Relaxed structures: Sb2S3

Sheets with different numbers of (100) layers were taken from layered Sb2S3, stacked as in the bulk. Each sheet stands free in vacuum, and its atoms and in-plane lattice relaxed.

A sheet of Sb2S3 (Pnma), 3 layers, relaxed in r2SCAN+D3(BJ) (VASP):
30
Lattice="11.1711 0 0 0 3.8215 0 0 0 28.871" pbc="T T F"
S 3.454 0.955 6.331
Sb 5.118 2.866 7.034
S 0.591 2.866 7.118
S 6.969 0.955 8.175
Sb 1.752 0.955 8.278
Sb 9.175 2.866 9.045
S 4.21 2.866 9.294
S 10.502 0.955 10.099
Sb 5.947 0.955 10.414
S 7.723 2.866 11.083
S 2.128 0.955 12.073
Sb 0.382 2.866 12.736
S 4.91 2.866 13.005
S 9.793 0.955 13.877
Sb 3.638 0.955 14.096
Sb 7.533 2.866 14.775
S 1.378 2.866 14.994
S 6.261 0.955 15.866
Sb 10.789 0.955 16.135
S 9.043 2.866 16.798
S 3.448 0.955 17.788
Sb 5.224 2.866 18.457
S 0.669 2.866 18.772
S 6.961 0.955 19.577
Sb 1.996 0.955 19.826
Sb 9.419 2.866 20.593
S 4.202 2.866 20.696
Sb 6.054 0.955 21.837
S 10.58 0.955 21.753
S 7.717 2.866 22.54
